Relaxed structures: Pt3In

A uniaxial stress strained Pt3In along [110]. Positive strain is tensile. The atoms and the rest of the lattice relaxed, so that the only stress is the imposed one.

Pt3In (I4/mmm), relaxed in HSE03 (our DFT code):
{"group": "I4/mmm", "cell": {"a": 4.095, "c": 7.76}, "sites": [["In", "2b", 0, 0, 0.5], ["Pt", "2a", 0, 0, 0], ["Pt", "4d", 0, 0.5, 0.25]]}

Pt3In (I4/mmm), relaxed in LDA (SIESTA):
{"group": "I4/mmm", "cell": {"a": 4.055, "c": 7.7}, "sites": [["In", "2b", 0, 0, 0.5], ["Pt", "2a", 0, 0, 0], ["Pt", "4d", 0, 0.5, 0.25]]}

Pt3In (I4/mmm), +0.8% uniaxial strain along [110], relaxed in r2SCAN (our DFT code):
{"group": "Fmmm", "cell": {"a": 5.767, "b": 5.817, "c": 7.79}, "sites": [["In", "4b", 0, 0, 0.5], ["Pt", "4a", 0, 0, 0], ["Pt", "8f", 0.25, 0.25, 0.25]]}

Pt3In (I4/mmm), +0.8% uniaxial strain along [110], relaxed in PBEsol (our DFT code):
{"group": "Fmmm", "cell": {"a": 5.737, "b": 5.787, "c": 7.744}, "sites": [["In", "4b", 0, 0, 0.5], ["Pt", "4a", 0, 0, 0], ["Pt", "8f", 0.25, 0.25, 0.25]]}

Pt3In (I4/mmm), +0.8% uniaxial strain along [110], relaxed in HSE03 (our DFT code):
{"group": "Fmmm", "cell": {"a": 5.795, "b": 5.837, "c": 7.708}, "sites": [["In", "4b", 0, 0, 0.5], ["Pt", "4a", 0, 0, 0], ["Pt", "8f", 0.25, 0.25, 0.25]]}

Pt3In (I4/mmm), +0.8% uniaxial strain along [110], relaxed in HSE06 (our DFT code):
{"group": "Fmmm", "cell": {"a": 5.81, "b": 5.842, "c": 7.662}, "sites": [["In", "4b", 0, 0, 0.5], ["Pt", "4a", 0, 0, 0], ["Pt", "8f", 0.25, 0.25, 0.25]]}

Pt3In (I4/mmm), +0.8% uniaxial strain along [110], relaxed in LDA (SIESTA):
{"group": "Fmmm", "cell": {"a": 5.733, "b": 5.78, "c": 7.654}, "sites": [["In", "4b", 0, 0, 0.5], ["Pt", "4a", 0, 0, 0], ["Pt", "8f", 0.25, 0.25, 0.25]]}

Pt3In (I4/mmm), +1.6% uniaxial strain along [110], relaxed in r2SCAN (our DFT code):
{"group": "Fmmm", "cell": {"a": 5.764, "b": 5.863, "c": 7.747}, "sites": [["In", "4b", 0, 0, 0.5], ["Pt", "4a", 0, 0, 0], ["Pt", "8f", 0.25, 0.25, 0.25]]}

Pt3In (I4/mmm), +1.6% uniaxial strain along [110], relaxed in PBEsol (our DFT code):
{"group": "Fmmm", "cell": {"a": 5.733, "b": 5.833, "c": 7.702}, "sites": [["In", "4b", 0, 0, 0.5], ["Pt", "4a", 0, 0, 0], ["Pt", "8f", 0.25, 0.25, 0.25]]}

Pt3In (I4/mmm), +1.6% uniaxial strain along [110], relaxed in HSE03 (our DFT code):
{"group": "Fmmm", "cell": {"a": 5.805, "b": 5.883, "c": 7.646}, "sites": [["In", "4b", 0, 0, 0.5], ["Pt", "4a", 0, 0, 0], ["Pt", "8f", 0.25, 0.25, 0.25]]}

Pt3In (I4/mmm), +1.6% uniaxial strain along [110], relaxed in LDA (SIESTA):
{"group": "Fmmm", "cell": {"a": 5.733, "b": 5.826, "c": 7.605}, "sites": [["In", "4b", 0, 0, 0.5], ["Pt", "4a", 0, 0, 0], ["Pt", "8f", 0.25, 0.25, 0.25]]}

Pt3In (I4/mmm), +2.4% uniaxial strain along [110], relaxed in r2SCAN (our DFT code):
{"group": "Fmmm", "cell": {"a": 5.763, "b": 5.909, "c": 7.699}, "sites": [["In", "4b", 0, 0, 0.5], ["Pt", "4a", 0, 0, 0], ["Pt", "8f", 0.25, 0.25, 0.25]]}

Pt3In (I4/mmm), +2.4% uniaxial strain along [110], relaxed in PBEsol (our DFT code):
{"group": "Fmmm", "cell": {"a": 5.73, "b": 5.879, "c": 7.658}, "sites": [["In", "4b", 0, 0, 0.5], ["Pt", "4a", 0, 0, 0], ["Pt", "8f", 0.25, 0.25, 0.25]]}

Pt3In (I4/mmm), +2.4% uniaxial strain along [110], relaxed in HSE03 (our DFT code):
{"group": "Fmmm", "cell": {"a": 5.822, "b": 5.93, "c": 7.574}, "sites": [["In", "4b", 0, 0, 0.5], ["Pt", "4a", 0, 0, 0], ["Pt", "8f", 0.25, 0.25, 0.25]]}

Pt3In (I4/mmm), +2.4% uniaxial strain along [110], relaxed in HSE06 (our DFT code):
{"group": "Fmmm", "cell": {"a": 5.844, "b": 5.935, "c": 7.52}, "sites": [["In", "4b", 0, 0, 0.5], ["Pt", "4a", 0, 0, 0], ["Pt", "8f", 0.25, 0.25, 0.25]]}

Pt3In (I4/mmm), +2.4% uniaxial strain along [110], relaxed in LDA (SIESTA):
{"group": "Fmmm", "cell": {"a": 5.736, "b": 5.872, "c": 7.553}, "sites": [["In", "4b", 0, 0, 0.5], ["Pt", "4a", 0, 0, 0], ["Pt", "8f", 0.25, 0.25, 0.25]]}

Pt3In (I4/mmm), +2.4% uniaxial strain along [110], other dimensions held, relaxed in r2SCAN (our DFT code):
{"group": "Fmmm", "cell": {"a": 5.771, "b": 5.909, "c": 7.833}, "sites": [["In", "4b", 0, 0, 0.5], ["Pt", "4a", 0, 0, 0], ["Pt", "8f", 0.25, 0.25, 0.25]]}

Pt3In (I4/mmm), +2.4% uniaxial strain along [110], other dimensions held, relaxed in PBEsol (our DFT code):
{"group": "Fmmm", "cell": {"a": 5.741, "b": 5.879, "c": 7.785}, "sites": [["In", "4b", 0, 0, 0.5], ["Pt", "4a", 0, 0, 0], ["Pt", "8f", 0.25, 0.25, 0.25]]}

Pt3In (I4/mmm), +2.4% uniaxial strain along [110], other dimensions held, relaxed in HSE03 (our DFT code):
{"group": "Fmmm", "cell": {"a": 5.791, "b": 5.93, "c": 7.761}, "sites": [["In", "4b", 0, 0, 0.5], ["Pt", "4a", 0, 0, 0], ["Pt", "8f", 0.25, 0.25, 0.25]]}

Pt3In (I4/mmm), +2.4% uniaxial strain along [110], other dimensions held, relaxed in HSE06 (our DFT code):
{"group": "Fmmm", "cell": {"a": 5.796, "b": 5.935, "c": 7.73}, "sites": [["In", "4b", 0, 0, 0.5], ["Pt", "4a", 0, 0, 0], ["Pt", "8f", 0.25, 0.25, 0.25]]}

Pt3In (I4/mmm), +2.4% uniaxial strain along [110], other dimensions held, relaxed in LDA (SIESTA):
{"group": "Fmmm", "cell": {"a": 5.735, "b": 5.872, "c": 7.701}, "sites": [["In", "4b", 0, 0, 0.5], ["Pt", "4a", 0, 0, 0], ["Pt", "8f", 0.25, 0.25, 0.25]]}
